Relaxed structures: Gd2O3

One point defect at a time was put into Gd2O3: O vacancy (6-fold site); H interstitial. The perfect cell has 30 atoms. Its lattice was held, and the atoms relaxed.

A neutral O vacancy (6-fold site) in Gd2O3 (P-3m1), 30-atom cell, spin-polarized, relaxed in PBEsol:
{"group": "P-31m", "cell": {"a": 6.412, "c": 11.669}, "sites": [["Gd", "6k", 0, 0.3318, 0.6226], ["Gd", "6k", 0, 0.3423, 0.1262], ["O", "1b", 0, 0, 0.5], ["O", "2c", "1/3", "2/3", 0], ["O", "2d", "1/3", "2/3", 0.5], ["O", "6k", 0, 0.3257, 0.8222], ["O", "6k", 0, 0.3368, 0.3246]]}

A neutral H interstitial in Gd2O3 (P-3m1), 30-atom cell, spin-polarized, relaxed in PBEsol:
{"group": "P31m", "cell": {"a": 6.412, "c": 11.669}, "sites": [["Gd", "3c", 0, 0.3362, 0.6243], ["Gd", "3c", 0, 0.3636, 0.1295], ["Gd", "3c", 0, 0.661, 0.8747], ["Gd", "3c", 0, 0.6735, 0.3785], ["H", "1a", 0, 0, 0.0773], ["O", "1a", 0, 0, 0.4974], ["O", "1a", 0, 0, 0.9932], ["O", "2b", "1/3", "2/3", 0.006], ["O", "2b", "1/3", "2/3", 0.5041], ["O", "3c", 0, 0.3301, 0.8251], ["O", "3c", 0, 0.3447, 0.3247], ["O", "3c", 0, 0.6675, 0.6788], ["O", "3c", 0, 0.6938, 0.1764]]}
